Relaxed structures: CsMo3Te3

Films of CsMo3Te3 were cut with (0001) or (10-10) faces. Each has the bulk's composition, and bare surfaces. The in-plane lattice was held at the bulk's, and all atoms relaxed.

CsMo3Te3 (P63/m), relaxed in PBEsol:
{"group": "P6_3/m", "cell": {"a": 10.089, "c": 4.569}, "sites": [["Cs", "2d", "1/3", "2/3", 0.75], ["Mo", "6h", 0.0231, 0.8621, 0.75], ["Te", "6h", 0.0491, 0.7069, 0.25]]}

The (0001) surface of CsMo3Te3 (P63/m), 11.4 Å film, relaxed in r2SCAN:
35
Lattice="10.3386 0 0 -5.1693 8.9535 0 0 0 22.1385" pbc="T T F"
Te 3.147 0.394 6.321
Te 8.424 2.529 6.321
Cs 0 5.969 6.317
Te 3.937 6.031 6.321
Mo 0.554 1.307 6.562
Mo -4.315 7.82 6.562
Mo 3.761 8.78 6.562
Cs 5.169 2.984 8.467
Mo 1.555 0.2 8.746
Mo 9.388 1.246 8.746
Mo 4.565 7.507 8.746
Te 1.242 3 8.773
Te -3.192 6.378 8.773
Te 1.95 8.529 8.773
Te 3.244 0.447 11.069
Mo 0.579 1.402 11.069
Te 8.33 2.586 11.069
Te 3.934 5.921 11.069
Cs 0 5.969 11.069
Mo -4.245 7.751 11.069
Mo 3.665 8.754 11.069
Mo 1.555 0.2 13.393
Mo 9.388 1.246 13.393
Te 1.242 3 13.365
Te -3.192 6.378 13.365
Mo 4.565 7.507 13.393
Te 1.95 8.529 13.365
Cs 5.169 2.984 13.672
Mo 0.554 1.307 15.577
Mo -4.315 7.82 15.577
Mo 3.761 8.78 15.577
Te 3.147 0.394 15.817
Te 8.424 2.529 15.817
Cs 0 5.969 15.822
Te 3.937 6.031 15.817

The (0001) surface of CsMo3Te3 (P63/m), 11.4 Å film, relaxed in PBEsol:
35
Lattice="10.0887 0 0 -5.0443 8.737 0 0 0 22.1385" pbc="T T F"
Cs 0 5.825 6.346
Te 3.127 0.389 6.394
Te 8.188 2.514 6.394
Te 3.818 5.834 6.394
Mo 0.557 1.301 6.588
Mo -4.197 7.604 6.588
Mo 3.639 8.569 6.588
Cs 5.044 2.912 8.51
Mo 1.554 0.205 8.772
Mo 9.134 1.243 8.772
Te 1.224 2.971 8.791
Te -3.083 6.192 8.791
Mo 4.445 7.288 8.772
Te 1.86 8.311 8.791
Te 3.212 0.459 11.069
Mo 0.572 1.411 11.069
Te 8.085 2.553 11.069
Te 3.835 5.726 11.069
Cs 0 5.825 11.069
Mo -4.108 7.536 11.069
Mo 3.536 8.527 11.069
Te 1.224 2.971 13.348
Te -3.083 6.192 13.348
Te 1.86 8.311 13.348
Mo 1.554 0.205 13.367
Mo 9.134 1.243 13.367
Mo 4.445 7.288 13.367
Cs 5.044 2.912 13.629
Mo 0.557 1.301 15.55
Mo -4.197 7.604 15.55
Mo 3.639 8.569 15.55
Te 3.127 0.389 15.745
Te 8.188 2.514 15.745
Te 3.818 5.834 15.745
Cs 0 5.825 15.793

The (10-10) surface of CsMo3Te3 (P63/m), 8.7 Å film, relaxed in r2SCAN:
14
Lattice="10.3386 0 0 0 4.6075 0 0 0 18.9797" pbc="T T F"
Te 3.949 3.456 6.482
Cs 10.326 3.456 6.701
Te 7.158 1.152 6.893
Mo 4.587 1.152 8.083
Mo 6.106 3.456 8.292
Te 1.917 1.152 9.037
Mo 3.656 3.456 9.289
Mo 6.682 1.152 9.69
Te 8.421 3.456 9.943
Mo 4.232 1.152 10.687
Mo 5.751 3.456 10.897
Te 3.181 3.456 12.087
Cs 0.013 1.152 12.279
Te 6.389 1.152 12.498

The (10-10) surface of CsMo3Te3 (P63/m), 8.7 Å film, relaxed in PBEsol:
14
Lattice="10.0887 0 0 0 4.5692 0 0 0 18.9797" pbc="T T F"
Te 3.844 3.427 6.509
Cs 10.079 3.427 6.747
Te 7.007 1.142 6.923
Mo 4.461 1.142 8.083
Mo 5.983 3.427 8.294
Te 1.823 1.142 9.037
Mo 3.529 3.427 9.286
Mo 6.56 1.142 9.694
Te 8.265 3.427 9.943
Mo 4.106 1.142 10.685
Mo 5.627 3.427 10.896
Te 3.081 3.427 12.057
Cs 0.01 1.142 12.232
Te 6.245 1.142 12.471
